Monoclinic CuAu2Te4 from first principles

The starting structure is a calculated one from the Alexandria database (agm003463216).

How was it computed?
The geometry is from PBEsol (our DFT code, 420 eV cutoff) under symmetry constraints. Single-point runs followed with the hybrid HSE06 (our DFT code). Values from the machine-learned potential PET-OMAD-S follow a separate relaxation.

Computing times, on virtual CPUs of a shared AMD EPYC server
Method | k-points | One run
PBEsol (our DFT code) | 10×10×10 | 98 s on 2 CPUs
r2SCAN (GPAW) | 10×10×10 | not given
HSE06 (our DFT code) | 10×10×10 | 82 s on 16 CPUs
PET-OMAD-S | n/a | under 1 s on 1 CPU
One run is the wall time to compute the 7-atom cell from scratch, at fixed geometry with those k-points, plus any analysis of its bands, orbitals and charges, which differs between methods.

HSE06 tends to make a metal's bands too wide and its moments too large, so a GGA is often nearer to measurement. The density of states is a broadened average over interpolated bands, and can be 20% or more from the value at the Fermi level itself.

Where are the atoms?
data_CuAu2Te4
_symmetry_space_group_name_H-M 'C2/m'
_symmetry_Int_Tables_number 12
_cell_length_a 12.848
_cell_length_b 4.245
_cell_length_c 7.374
_cell_angle_alpha 90
_cell_angle_beta 124.98
_cell_angle_gamma 90
loop_
_atom_site_label
_atom_site_fract_x
_atom_site_fract_y
_atom_site_fract_z
Cu1 0 0 0
Te1 0.1087 0 0.7654
Te2 0.6125 0 0.2845
Au1 0.2541 0 0.248

What is known of its stability?
At 0 K, PBEsol finds no imaginary vibration at the zone centre.

What does the calculation predict?
Formation energy (eV/atom): PBEsol gives −0.020, PET-OMAD-S gives −0.017
Volume per atom (Å³): PBEsol gives 23.54, PET-OMAD-S gives 23.71
Bulk modulus (GPa): PBEsol gives 83, PET-OMAD-S gives 78
Density of states at E_F (states/eV per atom): PBEsol gives 0.46, HSE06 gives 0.39
Shear modulus (GPa): PBEsol gives 22, PET-OMAD-S gives 19
Debye temperature from elasticity (K): PBEsol gives 175, PET-OMAD-S gives 163
Highest phonon at Γ (cm⁻¹): PBEsol gives 168, PET-OMAD-S gives 165

It has no band gap in PBEsol. It has none in HSE06 either.